Ga3BP3Bi (Amm2)

This crystal was built from Al3BP3Sb (Amm2; itself made from AlP by substitution) by replacing Al by In, then replacing In by Ga, then replacing Sb by Bi.

How was it computed?
The geometry is from r2SCAN (our DFT code, 500 eV cutoff) under symmetry constraints. Single-point runs followed with the hybrid HSE06 (VASP) and the hybrid HSE12s+SOC (our DFT code). Values from PBEsol (our DFT code) follow a separate relaxation.

Computing times, on virtual CPUs of a shared AMD EPYC server
Method | k-points | One run
r2SCAN (our DFT code) | 6×4×4 | 44 s on 1 CPU
PBEsol (our DFT code) | 6×4×4 | 28 s on 1 CPU
r2SCAN+D3(BJ) (our DFT code) | 6×4×4 | 29 s on 1 CPU
MGGAC (VASP) | 6×4×4 | not given
HSE06 (VASP) | 4×2×2 | not given
HSE12s+SOC (our DFT code) | 4×2×2 | 1.7 min on 2 CPUs
One run is the wall time to compute the 8-atom cell from scratch, at fixed geometry with those k-points, plus any analysis of its bands, orbitals and charges, which differs between methods.

The formation energy's elemental references include orthorhombic P. HSE12s is a refit of the screened hybrid HSE06, with more exact exchange of half the range.

Where are the atoms?
Orthorhombic, Amm2 (No. 38), with a = 3.861 Å, b = 7.666 Å, c = 10.987 Å
B 2a (0, 0, 0.4809)
Ga 2a (0, 0, 0.9998), 4e (1/2, 0.230, 0.2595)
P 2b (1/2, 0, 0.1223), 4d (0, 0.223, 0.3843)
Bi 2b (1/2, 0, 0.6093)

What does the calculation predict?
Property | Method and value
Band gap (eV) | r2SCAN gives 0.56, HSE06 gives 0.95, PBEsol gives 0.28, HSE12s+SOC gives 0.65
Formation energy (eV/atom) | r2SCAN gives −0.195, PBEsol gives −0.114
Volume per atom (Å³) | r2SCAN gives 20.32, PBEsol gives 20.11
Bulk modulus (GPa) | PBEsol gives 81
Harmonic-mean electron mass (m_e) | r2SCAN gives 0.186
Harmonic-mean hole mass (m_e) | r2SCAN gives 0.15
Shear modulus (GPa) | PBEsol gives 51
Debye temperature from elasticity (K) | PBEsol gives 375
Highest TO phonon at Γ (cm⁻¹) | r2SCAN gives 624, PBEsol gives 636

In r2SCAN the gap is indirect; the valence edge is mainly P p and Bi p.

What is known of its stability?
At 0 K, r2SCAN finds no imaginary vibration at the zone centre.